Relaxed structures: Pt2SeTe3

Films of Pt2SeTe3 with (010) faces were cut to different thicknesses. Each has the bulk's composition, and bare surfaces. Indices refer to the conventional cell of the ordered crystal (Cm). On the hexagonal axes of the simpler crystal in which Se and Te aren't told apart, (010) is of the type {11-20}. The in-plane lattice was held at the bulk's, and all atoms relaxed.

Pt2SeTe3 (Cm), relaxed in PBEsol (GPAW):
{"group": "Cm", "cell": {"a": 12.231, "b": 3.975, "c": 6.875, "beta": 124.2}, "sites": [["Pt", "2a", 0.002, 0.5, 0.4985], ["Pt", "2a", 0.0023, 0, 0.0064], ["Se", "2a", 0.1242, 0, 0.4573], ["Te", "2a", 0.1358, 0.5, 0.9691], ["Te", "2a", 0.3654, 0, 0.0302], ["Te", "2a", 0.3703, 0.5, 0.5385]]}

The (010) surface of Pt2SeTe3 (Cm), 4.0 Å film, relaxed in PBEsol (GPAW):
12
Lattice="10.1154 0.0019 0 -0.0005 6.8746 0 0 0 14.9916" pbc="T T F"
Te 1.425 5.155 5.826
Se 3.634 1.721 6.12
Te 6.638 5.157 7.12
Te 8.529 1.72 7.165
Pt 5.059 0.302 7.514
Pt 5.059 3.137 7.515
Pt 0.001 3.739 7.478
Pt 0.002 6.573 7.477
Te 3.471 5.157 7.827
Te 1.581 1.719 7.872
Se 8.692 5.159 8.871
Te 6.483 1.719 9.166

The (010) surface of Pt2SeTe3 (Cm), 6.0 Å film, relaxed in PBEsol (GPAW):
18
Lattice="10.1154 0.0019 0 -0.0005 6.8746 0 0 0 16.9832" pbc="T T F"
Te 8.806 1.264 6.537
Te 1.329 5.658 6.547
Te 6.384 5.552 6.632
Se 3.769 1.279 6.698
Pt 5.02 3.372 6.73
Pt 10.087 3.486 6.792
Pt 5.044 0.023 8.492
Te 1.528 2.182 8.492
Te 6.607 2.174 8.492
Te 3.516 4.703 8.492
Se 8.62 4.715 8.492
Pt 10.104 6.873 8.492
Pt 10.087 3.486 10.191
Se 3.769 1.279 10.285
Pt 5.02 3.372 10.253
Te 8.806 1.264 10.446
Te 6.384 5.552 10.352
Te 1.329 5.658 10.436

The (010) surface of Pt2SeTe3 (Cm), 8.0 Å film, relaxed in PBEsol (GPAW):
24
Lattice="10.1154 0.0019 0 -0.0005 6.8746 0 0 0 18.9748" pbc="T T F"
Te 6.112 5.704 6.408
Te 9.021 1.112 6.49
Te 1.169 5.701 6.51
Se 3.896 1.25 6.58
Pt 5.002 3.405 6.692
Pt 10.089 3.436 6.84
Te 6.519 2.22 8.442
Pt 5.04 0.044 8.508
Te 3.617 4.692 8.484
Te 1.423 2.182 8.617
Se 8.794 4.678 8.623
Pt 0.009 6.835 8.628
Pt 5.066 3.399 10.346
Se 3.736 1.24 10.352
Te 6.48 5.62 10.358
Te 8.675 1.256 10.491
Pt 10.098 3.482 10.467
Te 1.461 5.657 10.533
Pt 5.031 6.872 12.135
Pt 10.059 6.843 12.283
Se 8.954 4.688 12.395
Te 6.227 2.264 12.465
Te 3.963 4.548 12.485
Te 1.055 2.266 12.567
